Relaxed structures: CaRh2GaGe

In CaRh2GaGe, every Rh atom was replaced by Cu, Pt or Au. Each began in the structure of CaRh2GaGe, and the atoms and the lattice relaxed within its symmetry.

CaRh2GaGe (I4mm), relaxed in SG4 (VASP):
{"group": "I4mm", "cell": {"a": 4.158, "c": 10.231}, "sites": [["Ca", "2a", 0, 0, 0.9995], ["Ga", "2a", 0, 0, 0.6255], ["Ge", "2a", 0, 0, 0.3725], ["Rh", "4b", 0, 0.5, 0.2529]]}

CaRh2GaGe (I4mm), relaxed in optB86b-vdW (VASP):
{"group": "I4mm", "cell": {"a": 4.192, "c": 10.264}, "sites": [["Ca", "2a", 0, 0, 0.9999], ["Ga", "2a", 0, 0, 0.6262], ["Ge", "2a", 0, 0, 0.3728], ["Rh", "4b", 0, 0.5, 0.2522]]}

CaRh2GaGe (I4mm), relaxed in r2SCAN+D3(BJ) (our DFT code):
{"group": "I4mm", "cell": {"a": 4.169, "c": 10.168}, "sites": [["Ca", "2a", 0, 0, 0.9996], ["Ga", "2a", 0, 0, 0.6265], ["Ge", "2a", 0, 0, 0.3719], ["Rh", "4b", 0, 0.5, 0.2527]]}

CaRh2GaGe (I4mm), relaxed in LDA (SIESTA):
{"group": "I4mm", "cell": {"a": 4.124, "c": 10.157}, "sites": [["Ca", "2a", 0, 0, 0.9998], ["Ga", "2a", 0, 0, 0.6247], ["Ge", "2a", 0, 0, 0.3745], ["Rh", "4b", 0, 0.5, 0.2522]]}

CaCu2GaGe (I4mm), relaxed in PBEsol (our DFT code):
{"group": "I4mm", "cell": {"a": 4.142, "c": 9.953}, "sites": [["Ca", "2a", 0, 0, 0.9992], ["Cu", "4b", 0, 0.5, 0.2523], ["Ga", "2a", 0, 0, 0.6254], ["Ge", "2a", 0, 0, 0.3741]]}

CaCu2GaGe (I4mm), relaxed in SG4 (VASP):
{"group": "I4mm", "cell": {"a": 4.146, "c": 9.978}, "sites": [["Ca", "2a", 0, 0, 0.999], ["Cu", "4b", 0, 0.5, 0.2525], ["Ga", "2a", 0, 0, 0.6248], ["Ge", "2a", 0, 0, 0.3745]]}

CaCu2GaGe (I4mm), relaxed in optB86b-vdW (VASP):
{"group": "I4mm", "cell": {"a": 4.185, "c": 10.029}, "sites": [["Ca", "2a", 0, 0, 0.9993], ["Cu", "4b", 0, 0.5, 0.2516], ["Ga", "2a", 0, 0, 0.6258], ["Ge", "2a", 0, 0, 0.375]]}

CaCu2GaGe (I4mm), relaxed in r2SCAN+D3(BJ) (our DFT code):
{"group": "I4mm", "cell": {"a": 4.135, "c": 9.952}, "sites": [["Ca", "2a", 0, 0, 0.9992], ["Cu", "4b", 0, 0.5, 0.2522], ["Ga", "2a", 0, 0, 0.6249], ["Ge", "2a", 0, 0, 0.3747]]}

CaCu2GaGe (I4mm), relaxed in HSE06 (our DFT code):
{"group": "I4mm", "cell": {"a": 4.228, "c": 10.017}, "sites": [["Ca", "2a", 0, 0, 0.9976], ["Cu", "4b", 0, 0.5, 0.2536], ["Ga", "2a", 0, 0, 0.6252], ["Ge", "2a", 0, 0, 0.3733]]}

CaCu2GaGe (I4mm), relaxed in LDA (SIESTA):
{"group": "I4mm", "cell": {"a": 4.104, "c": 9.855}, "sites": [["Ca", "2a", 0, 0, 0.9996], ["Cu", "4b", 0, 0.5, 0.2517], ["Ga", "2a", 0, 0, 0.6247], ["Ge", "2a", 0, 0, 0.3755]]}

CaPt2GaGe (I4mm), unstable to distortion according to a learned potential, relaxed in PBEsol (our DFT code):
{"group": "I4mm", "cell": {"a": 4.127, "c": 10.649}, "sites": [["Ca", "2a", 0, 0, 0.9998], ["Ga", "2a", 0, 0, 0.6173], ["Ge", "2a", 0, 0, 0.3834], ["Pt", "4b", 0, 0.5, 0.2514]]}

CaPt2GaGe (I4mm), unstable to distortion according to a learned potential, relaxed in SG4 (VASP):
{"group": "I4mm", "cell": {"a": 4.109, "c": 10.709}, "sites": [["Ca", "2a", 0, 0, 0.9998], ["Ga", "2a", 0, 0, 0.6166], ["Ge", "2a", 0, 0, 0.3839], ["Pt", "4b", 0, 0.5, 0.2515]]}

CaPt2GaGe (I4mm), unstable to distortion according to a learned potential, relaxed in optB86b-vdW (VASP):
{"group": "I4mm", "cell": {"a": 4.193, "c": 10.601}, "sites": [["Ca", "2a", 0, 0, 0.0001], ["Ga", "2a", 0, 0, 0.6189], ["Ge", "2a", 0, 0, 0.383], ["Pt", "4b", 0, 0.5, 0.2507]]}

CaPt2GaGe (I4mm), unstable to distortion according to a learned potential, relaxed in r2SCAN+D3(BJ) (our DFT code):
{"group": "I4mm", "cell": {"a": 4.151, "c": 10.542}, "sites": [["Ca", "2a", 0, 0, 0.9998], ["Ga", "2a", 0, 0, 0.6182], ["Ge", "2a", 0, 0, 0.3828], ["Pt", "4b", 0, 0.5, 0.2512]]}

CaPt2GaGe (I4mm), unstable to distortion according to a learned potential, relaxed in HSE06 (our DFT code):
{"group": "I4mm", "cell": {"a": 4.223, "c": 10.461}, "sites": [["Ca", "2a", 0, 0, 0.9993], ["Ga", "2a", 0, 0, 0.6211], ["Ge", "2a", 0, 0, 0.3794], ["Pt", "4b", 0, 0.5, 0.2517]]}

CaPt2GaGe (I4mm), unstable to distortion according to a learned potential, relaxed in LDA (SIESTA):
{"group": "I4mm", "cell": {"a": 4.081, "c": 10.654}, "sites": [["Ca", "2a", 0, 0, 0.0003], ["Ga", "2a", 0, 0, 0.6163], ["Ge", "2a", 0, 0, 0.3853], ["Pt", "4b", 0, 0.5, 0.2507]]}

CaAu2GaGe (I4mm), unstable to distortion according to a learned potential, relaxed in PBEsol (our DFT code):
{"group": "I4mm", "cell": {"a": 4.445, "c": 10.131}, "sites": [["Au", "4b", 0, 0.5, 0.2503], ["Ca", "2a", 0, 0, 0.0014], ["Ga", "2a", 0, 0, 0.6217], ["Ge", "2a", 0, 0, 0.3796]]}

CaAu2GaGe (I4mm), unstable to distortion according to a learned potential, relaxed in SG4 (VASP):
{"group": "I4mm", "cell": {"a": 4.426, "c": 10.176}, "sites": [["Au", "4b", 0, 0.5, 0.2505], ["Ca", "2a", 0, 0, 0.0012], ["Ga", "2a", 0, 0, 0.6209], ["Ge", "2a", 0, 0, 0.3802]]}

CaAu2GaGe (I4mm), unstable to distortion according to a learned potential, relaxed in optB86b-vdW (VASP):
{"group": "I4mm", "cell": {"a": 4.507, "c": 10.131}, "sites": [["Au", "4b", 0, 0.5, 0.2494], ["Ca", "2a", 0, 0, 0.0016], ["Ga", "2a", 0, 0, 0.6232], ["Ge", "2a", 0, 0, 0.3798]]}

CaAu2GaGe (I4mm), unstable to distortion according to a learned potential, relaxed in r2SCAN+D3(BJ) (our DFT code):
{"group": "I4mm", "cell": {"a": 4.434, "c": 10.157}, "sites": [["Au", "4b", 0, 0.5, 0.25], ["Ca", "2a", 0, 0, 0.0013], ["Ga", "2a", 0, 0, 0.6208], ["Ge", "2a", 0, 0, 0.3812]]}

CaAu2GaGe (I4mm), unstable to distortion according to a learned potential, relaxed in HSE06 (our DFT code):
{"group": "I4mm", "cell": {"a": 4.484, "c": 10.241}, "sites": [["Au", "4b", 0, 0.5, 0.2507], ["Ca", "2a", 0, 0, 0.0007], ["Ga", "2a", 0, 0, 0.6216], ["Ge", "2a", 0, 0, 0.3795]]}

CaAu2GaGe (I4mm), unstable to distortion according to a learned potential, relaxed in LDA (SIESTA):
{"group": "I4mm", "cell": {"a": 4.419, "c": 10.052}, "sites": [["Au", "4b", 0, 0.5, 0.2496], ["Ca", "2a", 0, 0, 0.0013], ["Ga", "2a", 0, 0, 0.6216], ["Ge", "2a", 0, 0, 0.3811]]}

CaAu2GaGe (I4mm), held on the lattice of CaRh2GaGe, relaxed in r2SCAN (our DFT code):
{"group": "I4mm", "cell": {"a": 4.19, "c": 10.238}, "sites": [["Au", "4b", 0, 0.5, 0.25], ["Ca", "2a", 0, 0, 0.0003], ["Ga", "2a", 0, 0, 0.6149], ["Ge", "2a", 0, 0, 0.3881]]}

CaAu2GaGe (I4mm), held on the lattice of CaRh2GaGe, relaxed in PBEsol (our DFT code):
{"group": "I4mm", "cell": {"a": 4.159, "c": 10.209}, "sites": [["Au", "4b", 0, 0.5, 0.2502], ["Ca", "2a", 0, 0, 0.0003], ["Ga", "2a", 0, 0, 0.6144], ["Ge", "2a", 0, 0, 0.3881]]}

CaAu2GaGe (I4mm), held on the lattice of CaRh2GaGe, relaxed in SG4 (VASP):
{"group": "I4mm", "cell": {"a": 4.158, "c": 10.23}, "sites": [["Au", "4b", 0, 0.5, 0.2504], ["Ca", "2a", 0, 0, 0.0002], ["Ga", "2a", 0, 0, 0.6142], ["Ge", "2a", 0, 0, 0.3881]]}

CaAu2GaGe (I4mm), held on the lattice of CaRh2GaGe, relaxed in optB86b-vdW (VASP):
{"group": "I4mm", "cell": {"a": 4.192, "c": 10.265}, "sites": [["Au", "4b", 0, 0.5, 0.2495], ["Ca", "2a", 0, 0, 0.0005], ["Ga", "2a", 0, 0, 0.615], ["Ge", "2a", 0, 0, 0.3889]]}

CaAu2GaGe (I4mm), held on the lattice of CaRh2GaGe, relaxed in r2SCAN+D3(BJ) (our DFT code):
{"group": "I4mm", "cell": {"a": 4.169, "c": 10.168}, "sites": [["Au", "4b", 0, 0.5, 0.25], ["Ca", "2a", 0, 0, 0.0002], ["Ga", "2a", 0, 0, 0.6146], ["Ge", "2a", 0, 0, 0.3884]]}

CaAu2GaGe (I4mm), held on the lattice of CaRh2GaGe, relaxed in HSE06 (our DFT code):
{"group": "I4mm", "cell": {"a": 4.21, "c": 10.159}, "sites": [["Au", "4b", 0, 0.5, 0.2505], ["Ca", "2a", 0, 0, 0.0001], ["Ga", "2a", 0, 0, 0.6155], ["Ge", "2a", 0, 0, 0.3867]]}

CaAu2GaGe (I4mm), held on the lattice of CaRh2GaGe, relaxed in LDA (SIESTA):
{"group": "I4mm", "cell": {"a": 4.124, "c": 10.158}, "sites": [["Au", "4b", 0, 0.5, 0.2496], ["Ca", "2a", 0, 0, 0.0003], ["Ga", "2a", 0, 0, 0.6141], ["Ge", "2a", 0, 0, 0.3896]]}
